Crystal record: TiRuIrAl (P4mm)

The starting structure is that of RuAl (Pm-3m), with half of the Ru replaced by Ir and half of the Al replaced by Ti in one ordered arrangement.

PBEsol: plane-wave DFT (GPAW), gave the structure
PET-MAD-S 1.6: machine-learned potential, relaxed for itself
r2SCAN: meta-GGA DFT (VASP), relaxed for itself
PBE: plane-wave DFT (VASP), relaxed for itself

Computing times, on virtual CPUs of a shared server
Method | k-points | One run
PBEsol (GPAW) | 9×9×5 | 69 s on 2 CPUs
PBE (VASP) | 9×9×5 | not given
r2SCAN (VASP) | 9×9×5 | not given
HSE03 (VASP) | 5×5×3 | not given
PET-MAD-S 1.6 | n/a | under 1 s on 1 CPU
One run is the wall time to compute the 4-atom cell from scratch, at fixed geometry with those k-points, plus any analysis of its bands, orbitals and charges, which differs between methods.

data_TiRuIrAl
_symmetry_space_group_name_H-M 'P4mm'
_symmetry_Int_Tables_number 99
_cell_length_a 3.042
_cell_length_b 3.042
_cell_length_c 5.978
_cell_angle_alpha 90
_cell_angle_beta 90
_cell_angle_gamma 90
loop_
_atom_site_label
_atom_site_fract_x
_atom_site_fract_y
_atom_site_fract_z
Al1 0 0 0.5053
Ti1 0 0 0.9912
Ru1 0.5 0.5 0.7509
Ir1 0.5 0.5 0.2526

Method | Formation energy (eV/atom) | Volume per atom (Å³) | Bulk modulus (GPa) | Highest TO phonon at Γ (cm⁻¹)
PBEsol | −0.876 | 13.83 | 239 | 416
PET-MAD-S 1.6 | −0.989 | 14.07 | 199 | 422
r2SCAN | −1.014 | 14.01 | n/a | 425
PBE | −0.899 | 14.22 | 220 | 401

It has no band gap in PBEsol.

At 0 K, PBEsol finds no imaginary vibration at the zone centre.